ZrPtGe2 (P4/nmm)

ZrPtGe2 was derived from ZrCoGe2 (P4/nmm) by replacing Co by Pt.

The DFT code relaxed the cell in r2SCAN, with the DFT code's soft PAW datasets, plane waves to 500 eV, Gaussian smearing of 0.1 eV. A copy was also relaxed with the hybrid HSE06.

Computing times, on virtual CPUs of a shared AMD EPYC server
Method | k-points | One run
r2SCAN | 10×10×4 | 82 s on 1 CPU
r2SCAN+rVV10 | 10×10×4 | 46 s on 1 CPU
HSE06 | 8×8×3 | 90 s on 4 CPUs
One run is the wall time to compute the 8-atom cell from scratch, at fixed geometry with those k-points, plus any analysis of its bands, orbitals and charges, which differs between methods.

The resistivity is only the part that phonons cause in a perfect, ordered crystal, by the Boltzmann equation with harmonic phonons and no thermal expansion. In tests, half of 74 compounds measured 1.1 to 2 times r2SCAN's value, or 1.2 to 2.1 times PBEsol's, in part from their defects. A quarter measured more, carbides often several times as much, and a few about a third less than was computed. Spin-orbit coupling is left out, and can matter with Pt: in tests with Ta, W, Re, Ir and Pt, leaving it out put the resistivity 4 to 36% low. The mean over directions is the inverse of the mean conductivity, and is near a polycrystal's value. HSE06 tends to make a metal's bands too wide and its moments too large, so a GGA is often nearer to measurement.

The crystal is tetragonal (P4/nmm). Its primitive cell in JSON:
{"lattice_angstrom": [[3.8816, 0.0, 0.0], [0.0, 3.8816, 0.0], [0.0, 0.0, 9.2312]], "species": ["Pt", "Pt", "Ge", "Ge", "Ge", "Ge", "Zr", "Zr"], "fractional": [[0.0, 0.0, 0.0], [0.5, 0.5, 0.0], [0.0, 0.0, 0.5], [0.5, 0.5, 0.5], [0.5, 0.0, 0.8117], [0.0, 0.5, 0.1883], [0.5, 0.0, 0.2646], [0.0, 0.5, 0.7354]]}

At 0 K, r2SCAN finds no imaginary vibration in a supercell of 256 atoms.

Property | r2SCAN | HSE06
Formation energy (eV/atom) | −0.657 | −0.727
Volume per atom (Å³) | 17.39 | 17.21
Resistivity from phonons at 300 K (mean over directions), in μΩ cm | 38.4 | n/a
Bulk modulus (GPa) | n/a | 137

It has no band gap in r2SCAN, and the states at the Fermi level are mainly Zr d, Ge p and Pt d. It has none in HSE06 either.